Relaxed structures: Cs2PbO3

Biaxial strain was applied to Cs2PbO3 in the (001) plane. Positive strain is tensile. Indices refer to the conventional cell of the ordered crystal (Cmcm). The atoms and the rest of the lattice relaxed, so that the only stress is the imposed one.

Cs2PbO3 (Cmcm), +1% biaxial strain in the (001) plane, relaxed in PBEsol (VASP):
{"group": "Cmcm", "cell": {"a": 11.383, "b": 7.836, "c": 6.047}, "sites": [["Cs", "8g", 0.162, 0.3548, 0.75], ["O", "4c", 0, 0.3518, 0.25], ["O", "8e", 0.1255, 0, 0], ["Pb", "4c", 0, 0.0903, 0.25]]}

Cs2PbO3 (Cmcm), +2% biaxial strain in the (001) plane, relaxed in PBEsol (VASP):
{"group": "Cmcm", "cell": {"a": 11.496, "b": 7.913, "c": 6.021}, "sites": [["Cs", "8g", 0.1615, 0.3545, 0.25], ["O", "4c", 0, 0.35, 0.75], ["O", "8e", 0.1246, 0, 0], ["Pb", "4c", 0, 0.0904, 0.75]]}

Cs2PbO3 (Cmcm), +3% biaxial strain in the (001) plane, relaxed in PBEsol (VASP):
{"group": "Cmcm", "cell": {"a": 11.608, "b": 7.991, "c": 5.997}, "sites": [["Cs", "8g", 0.1609, 0.3538, 0.25], ["O", "4c", 0, 0.348, 0.75], ["O", "8e", 0.1237, 0, 0], ["Pb", "4c", 0, 0.0904, 0.75]]}

Cs2PbO3 (Cmcm), +3% biaxial strain in the (001) plane, other dimensions held, relaxed in PBEsol (VASP):
{"group": "Cmcm", "cell": {"a": 11.608, "b": 7.991, "c": 6.075}, "sites": [["Cs", "8g", 0.1613, 0.3548, 0.25], ["O", "4c", 0, 0.3467, 0.75], ["O", "8e", 0.1234, 0, 0], ["Pb", "4c", 0, 0.0889, 0.75]]}
